Relaxed structures: Sc2Se3

In Sc2Se3, every Sc atom was replaced by Ga, Y, Lu or Bi. Each began in the structure of Sc2Se3, and the atoms and the lattice relaxed within its symmetry.

Sc2Se3 (R-3), relaxed in r2SCAN (VASP):
{"group": "R-3", "cell": {"a": 6.697, "c": 19.117}, "sites": [["Sc", "3a", 0, 0, 0], ["Sc", "3b", 0, 0, 0.5], ["Sc", "6c", 0, 0, 0.1779], ["Se", "18f", 0.0086, 0.657, 0.7531]]}

Sc2Se3 (R-3), relaxed in PBEsol (VASP):
{"group": "R-3", "cell": {"a": 6.599, "c": 18.938}, "sites": [["Sc", "3a", 0, 0, 0], ["Sc", "3b", 0, 0, 0.5], ["Sc", "6c", 0, 0, 0.1761], ["Se", "18f", 0.0058, 0.348, 0.7519]]}

Ga2Se3 (R-3), relaxed in r2SCAN (VASP):
{"group": "R-3", "cell": {"a": 6.454, "c": 18.394}, "sites": [["Ga", "3a", 0, 0, 0], ["Ga", "3b", 0, 0, 0.5], ["Ga", "6c", 0, 0, 0.1775], ["Se", "18f", 0.0096, 0.6553, 0.7547]]}

Ga2Se3 (R-3), relaxed in PBEsol (VASP):
{"group": "R-3", "cell": {"a": 6.419, "c": 18.301}, "sites": [["Ga", "3a", 0, 0, 0], ["Ga", "3b", 0, 0, 0.5], ["Ga", "6c", 0, 0, 0.1765], ["Se", "18f", 0.0081, 0.3531, 0.754]]}

Y2Se3 (R-3), relaxed in PBEsol (VASP):
{"group": "R-3", "cell": {"a": 7.057, "c": 20.059}, "sites": [["Se", "18f", 0.0134, 0.6514, 0.755], ["Y", "3a", 0, 0, 0], ["Y", "3b", 0, 0, 0.5], ["Y", "6c", 0, 0, 0.1829]]}

Lu2Se3 (R-3), relaxed in r2SCAN (VASP):
{"group": "R-3", "cell": {"a": 6.971, "c": 19.826}, "sites": [["Lu", "3a", 0, 0, 0], ["Lu", "3b", 0, 0, 0.5], ["Lu", "6c", 0, 0, 0.1814], ["Se", "18f", 0.0118, 0.6538, 0.7543]]}

Lu2Se3 (R-3), relaxed in PBEsol (VASP):
{"group": "R-3", "cell": {"a": 6.884, "c": 19.685}, "sites": [["Lu", "3a", 0, 0, 0], ["Lu", "3b", 0, 0, 0.5], ["Lu", "6c", 0, 0, 0.18], ["Se", "18f", 0.0098, 0.3558, 0.7535]]}

Bi2Se3 (R-3), relaxed in r2SCAN (VASP):
{"group": "R-3", "cell": {"a": 7.275, "c": 21.127}, "sites": [["Bi", "3a", 0, 0, 0], ["Bi", "3b", 0, 0, 0.5], ["Bi", "6c", 0, 0, 0.1762], ["Se", "18f", 0.0124, 0.6497, 0.7542]]}

Bi2Se3 (R-3), relaxed in PBEsol (VASP):
{"group": "R-3", "cell": {"a": 7.188, "c": 21.036}, "sites": [["Bi", "3a", 0, 0, 0], ["Bi", "3b", 0, 0, 0.5], ["Bi", "6c", 0, 0, 0.1757], ["Se", "18f", 0.0102, 0.359, 0.7534]]}

Lu2Se3 (R-3), held on the lattice of Sc2Se3, relaxed in r2SCAN (VASP):
{"group": "R-3", "cell": {"a": 6.698, "c": 19.115}, "sites": [["Lu", "3a", 0, 0, 0], ["Lu", "3b", 0, 0, 0.5], ["Lu", "6c", 0, 0, 0.1777], ["Se", "18f", 0.0013, 0.6567, 0.7497]]}

Lu2Se3 (R-3), held on the lattice of Sc2Se3, relaxed in PBEsol (VASP):
{"group": "R-3", "cell": {"a": 6.599, "c": 18.939}, "sites": [["Lu", "3a", 0, 0, 0], ["Lu", "3b", 0, 0, 0.5], ["Lu", "6c", 0, 0, 0.1755], ["Se", "18f", 0.0026, 0.3417, 0.2519]]}
